Relaxed structures: MgCrP2O7

One point defect at a time was put into MgCrP2O7: O vacancy (site 3 of 4); O vacancy (site 4 of 4). The perfect cell has 33 atoms. Its lattice was held, and the atoms relaxed.

MgCrP2O7 (C2), spin-polarized, relaxed in HSE06:
{"group": "C2", "cell": {"a": 6.661, "b": 8.345, "c": 4.548, "beta": 105.48}, "sites": [["Cr", "2a", 0, 0.376, 0], ["Mg", "2a", 0, 0.9994, 0], ["O", "2b", 0, 0.6317, 0.5], ["O", "4c", 0.1268, 0.1858, 0.2849], ["O", "4c", 0.1867, 0.8334, 0.2426], ["O", "4c", 0.2337, 0.5344, 0.2126], ["P", "4c", 0.2071, 0.6771, 0.4097]]}

MgCrP2O7 (C2), spin-polarized, relaxed in PBEsol:
{"group": "C2", "cell": {"a": 6.646, "b": 8.317, "c": 4.541, "beta": 105.54}, "sites": [["Cr", "2a", 0, 0.3765, 0], ["Mg", "2a", 0, 0.0001, 0], ["O", "2b", 0, 0.6295, 0.5], ["O", "4c", 0.124, 0.1874, 0.2823], ["O", "4c", 0.1881, 0.8347, 0.2403], ["O", "4c", 0.2348, 0.5318, 0.2119], ["P", "4c", 0.2081, 0.6773, 0.4089]]}

MgCrP2O7 (C2), spin-polarized, relaxed in r2SCAN:
{"group": "C2", "cell": {"a": 6.639, "b": 8.325, "c": 4.531, "beta": 105.18}, "sites": [["Cr", "2a", 0, 0.3772, 0], ["Mg", "2a", 0, 0, 0], ["O", "2b", 0, 0.6281, 0.5], ["O", "4c", 0.1265, 0.1867, 0.2837], ["O", "4c", 0.1859, 0.834, 0.2425], ["O", "4c", 0.2365, 0.5339, 0.2116], ["P", "4c", 0.2078, 0.6771, 0.4097]]}

MgCrP2O7 (C2), spin-polarized, relaxed in r2SCAN+rVV10:
{"group": "C2", "cell": {"a": 6.606, "b": 8.3, "c": 4.511, "beta": 104.9}, "sites": [["Cr", "2a", 0, 0.3779, 0], ["Mg", "2a", 0, 0.0003, 0], ["O", "2b", 0, 0.6262, 0.5], ["O", "4c", 0.1262, 0.1872, 0.283], ["O", "4c", 0.1862, 0.8345, 0.2422], ["O", "4c", 0.2385, 0.5335, 0.2111], ["P", "4c", 0.2086, 0.677, 0.4098]]}

A neutral O vacancy (site 3 of 4) in MgCrP2O7 (C2), 33-atom cell, spin-polarized, relaxed in HSE06:
32
Lattice="5.4707 0 4.3536 4.5212 4.1724 -4.4067 -4.5212 4.1724 4.4067" pbc="T T T"
O 2.831 5.734 -1.278
O 2.302 2.747 -1.031
O 5.348 4.424 -0.973
Cr 6.643 3.115 -0.016
Cr 0.052 3.173 -0.026
Mg 3.22 4.183 0.037
O 8.013 4.44 0.882
O 1.253 4.55 0.91
O 4.233 2.797 1.046
O 0.521 1.526 1.247
O 3.869 5.754 1.228
P 7.563 5.631 1.734
P 0.828 5.822 1.747
P 4.211 1.492 1.775
O 6.09 5.176 2.128
O 2.739 1.09 2.221
O -0.617 5.196 2.34
P 4.621 5.634 2.549
P 1.242 1.453 2.592
P -2.105 5.608 2.64
O 4.971 1.577 3.1
O 1.638 5.779 3.099
O 1.144 2.759 3.331
O 4.669 6.919 3.316
O 4.16 4.459 3.414
O -2.564 4.416 3.51
Mg 5.468 0.03 4.336
Cr -1.041 3.154 4.261
Mg 2.172 4.193 4.314
O 0.109 4.479 5.313
O 3.057 2.76 5.407
O 2.659 5.699 5.633

A neutral O vacancy (site 3 of 4) in MgCrP2O7 (C2), 33-atom cell, spin-polarized, relaxed in PBEsol:
32
Lattice="5.4548 0 4.3427 4.5135 4.1587 -4.4025 -4.5135 4.1587 4.4025" pbc="T T T"
O 2.837 5.727 -1.272
O 2.278 2.749 -1.02
O 5.318 4.39 -0.972
Mg 0.021 0.011 0.004
Cr 6.633 3.112 -0.029
Cr 0.065 3.167 -0.037
Mg 3.225 4.171 0.023
O 8.011 4.398 0.872
O 1.252 4.535 0.888
O 4.237 2.798 1.037
O 0.518 1.54 1.232
O 3.851 5.743 1.209
P 7.547 5.607 1.717
P 0.831 5.834 1.718
P 4.209 1.491 1.779
O 6.075 5.111 2.116
O 2.735 1.095 2.259
O -0.609 5.186 2.328
P 4.608 5.603 2.543
P 1.222 1.46 2.599
P -2.104 5.595 2.633
O 4.993 1.574 3.105
O 1.65 5.79 3.086
O 1.092 2.77 3.344
O 4.67 6.893 3.315
O 4.136 4.413 3.407
O -2.547 4.378 3.504
Cr -1.073 3.136 4.282
Mg 2.146 4.187 4.302
O 0.094 4.441 5.308
O 3.03 2.755 5.381
O 2.632 5.694 5.606

A neutral O vacancy (site 3 of 4) in MgCrP2O7 (C2), 33-atom cell, spin-polarized, relaxed in r2SCAN:
32
Lattice="5.4647 0 4.3585 4.4945 4.1627 -4.3844 -4.4945 4.1627 4.3844" pbc="T T T"
O 2.821 5.729 -1.267
O 2.292 2.745 -1.018
O 5.303 4.415 -0.946
Mg 0.004 0.016 -0.001
Cr 6.628 3.12 -0.004
Cr 0.07 3.175 -0.043
Mg 3.236 4.176 0.031
O 8.006 4.423 0.9
O 1.268 4.547 0.895
O 4.222 2.793 1.06
O 0.529 1.528 1.24
O 3.865 5.742 1.227
P 0.834 5.823 1.732
P 4.209 1.487 1.791
P 7.541 5.616 1.75
O 6.075 5.126 2.15
O 2.739 1.072 2.247
O -0.605 5.17 2.327
P 1.236 1.455 2.593
P -2.093 5.595 2.625
P 4.606 5.613 2.557
O 4.976 1.572 3.114
O 1.643 5.783 3.09
O 1.134 2.766 3.327
O 4.665 6.902 3.32
O 4.131 4.439 3.422
O -2.553 4.398 3.495
Cr -1.038 3.15 4.258
Mg 2.162 4.189 4.313
O 0.134 4.462 5.301
O 3.035 2.755 5.401
O 2.663 5.694 5.621

A neutral O vacancy (site 3 of 4) in MgCrP2O7 (C2), 33-atom cell, spin-polarized, relaxed in r2SCAN+rVV10:
32
Lattice="5.4478 0 4.3581 4.4619 4.1499 -4.3605 -4.4619 4.1499 4.3605" pbc="T T T"
O 2.806 5.717 -1.255
O 2.274 2.739 -1.006
O 5.258 4.399 -0.926
Mg 0.009 0.006 0.009
Cr 6.6 3.117 0.008
Cr 0.071 3.168 -0.044
Mg 3.227 4.164 0.034
O 7.979 4.405 0.917
O 1.272 4.539 0.887
O 4.206 2.785 1.068
O 0.532 1.526 1.234
O 3.848 5.727 1.227
P 0.837 5.814 1.722
P 4.199 1.48 1.799
P 7.511 5.6 1.763
O 6.049 5.099 2.162
O 2.733 1.052 2.254
O -0.594 5.15 2.316
P 1.232 1.45 2.589
P -2.081 5.577 2.612
P 4.581 5.594 2.56
O 4.964 1.566 3.122
O 1.645 5.776 3.08
O 1.133 2.763 3.319
O 4.638 6.883 3.324
O 4.103 4.419 3.422
O -2.538 4.378 3.479
Cr -1.024 3.143 4.245
Mg 2.155 4.18 4.304
O 0.16 4.444 5.283
O 3.031 2.75 5.388
O 2.663 5.681 5.607

A neutral O vacancy (site 4 of 4) in MgCrP2O7 (C2), 33-atom cell, spin-polarized, relaxed in HSE06:
32
Lattice="5.4707 0 4.3536 4.5212 4.1724 -4.4067 -4.5212 4.1724 4.4067" pbc="T T T"
O 2.807 5.507 -1.339
O 2.259 2.742 -1.109
O 5.484 4.557 -0.919
Cr 0.089 3.098 -0.049
Mg 3.271 4.086 0
Cr 6.445 3.087 0.152
O 8.064 4.317 0.779
O 1.3 4.438 0.924
O 4.379 2.712 0.96
O 1.245 6.966 1.032
O 0.559 1.586 1.321
O 3.799 5.655 1.267
P 7.6 5.481 1.668
P 0.947 5.661 1.766
P 4.011 1.493 1.87
O 6.085 5.02 1.951
O -0.608 5.565 1.978
P -2.098 5.631 2.532
P 4.706 5.589 2.498
O 2.614 2.166 2.623
P 1.102 1.71 2.75
O 4.949 1.566 3.136
O 1.59 5.619 3.14
O 4.883 6.917 3.14
O -2.35 4.422 3.416
O 4.26 4.475 3.448
O 0.572 2.911 3.56
Mg 2.377 4.009 4.142
Mg -4.482 4.173 4.403
Cr -1.324 3.077 4.55
O 3.069 2.642 5.391
O 2.549 5.59 5.594

A neutral O vacancy (site 4 of 4) in MgCrP2O7 (C2), 33-atom cell, spin-polarized, relaxed in PBEsol:
32
Lattice="5.4548 0 4.3427 4.5135 4.1587 -4.4025 -4.5135 4.1587 4.4025" pbc="T T T"
O 2.817 5.479 -1.333
O 2.204 2.741 -1.084
O 5.463 4.519 -0.915
Cr 0.081 3.092 -0.039
Mg 3.26 4.059 0.008
Cr 6.438 3.068 0.137
O 8.047 4.263 0.759
O 4.383 2.688 0.941
O 1.287 4.415 0.927
O 1.309 6.972 1.012
O 0.54 1.581 1.308
O 3.771 5.635 1.263
P 7.582 5.441 1.655
P 0.959 5.668 1.757
P 4.009 1.47 1.869
O 6.065 4.949 1.934
O -0.614 5.665 1.925
P -2.101 5.628 2.526
P 4.701 5.565 2.496
O 2.592 2.195 2.629
P 1.081 1.704 2.752
O 4.916 6.904 3.119
O 4.944 1.575 3.155
O 1.577 5.616 3.153
O -2.302 4.385 3.395
O 4.242 4.449 3.459
O 0.53 2.911 3.572
Mg 2.354 3.987 4.134
Mg -4.458 4.161 4.407
Cr -1.311 3.052 4.535
O 3.042 2.628 5.381
O 2.507 5.57 5.576

A neutral O vacancy (site 4 of 4) in MgCrP2O7 (C2), 33-atom cell, spin-polarized, relaxed in r2SCAN:
32
Lattice="5.4647 0 4.3585 4.4945 4.1627 -4.3844 -4.4945 4.1627 4.3844" pbc="T T T"
O 2.793 5.502 -1.325
O 2.249 2.74 -1.099
O 5.443 4.544 -0.895
Cr 0.091 3.101 -0.048
Mg 3.28 4.081 0
Cr 6.44 3.081 0.157
O 8.059 4.299 0.792
O 1.32 4.421 0.925
O 4.376 2.704 0.961
O 1.247 6.958 1.041
O 0.566 1.583 1.312
O 3.786 5.648 1.276
P 7.583 5.463 1.683
P 0.952 5.644 1.768
P 4.012 1.485 1.876
O 6.07 4.976 1.955
O -0.607 5.528 1.957
P -2.094 5.616 2.519
P 4.7 5.575 2.506
O 2.609 2.174 2.64
P 1.096 1.712 2.748
O 4.95 1.572 3.146
O 1.582 5.609 3.149
O 4.905 6.903 3.142
O -2.358 4.404 3.406
O 4.243 4.463 3.46
O 0.556 2.918 3.554
Mg 2.365 3.997 4.143
Mg -4.432 4.168 4.375
Cr -1.313 3.08 4.546
O 3.061 2.638 5.388
O 2.543 5.576 5.584

A neutral O vacancy (site 4 of 4) in MgCrP2O7 (C2), 33-atom cell, spin-polarized, relaxed in r2SCAN+rVV10:
32
Lattice="5.4478 0 4.3581 4.4619 4.1499 -4.3605 -4.4619 4.1499 4.3605" pbc="T T T"
O 2.779 5.492 -1.31
O 2.237 2.737 -1.094
O 5.404 4.529 -0.877
Cr 0.092 3.096 -0.051
Mg 3.276 4.069 0.003
Cr 6.415 3.074 0.166
O 8.035 4.282 0.807
O 1.329 4.402 0.923
O 4.363 2.693 0.961
O 1.243 6.941 1.045
O 0.568 1.581 1.305
O 3.768 5.634 1.282
P 7.556 5.445 1.696
P 0.954 5.623 1.765
P 4.001 1.475 1.877
O -0.605 5.49 1.939
O 6.046 4.947 1.964
P -2.086 5.596 2.505
P 4.68 5.557 2.512
O 2.605 2.168 2.641
P 1.092 1.709 2.741
O 4.938 1.567 3.146
O 1.575 5.592 3.15
O 4.893 6.886 3.144
O -2.356 4.389 3.395
O 0.554 2.919 3.546
O 4.22 4.449 3.467
Mg 2.35 3.984 4.142
Mg -4.388 4.157 4.348
Cr -1.297 3.081 4.54
O 3.058 2.634 5.379
O 2.532 5.558 5.571
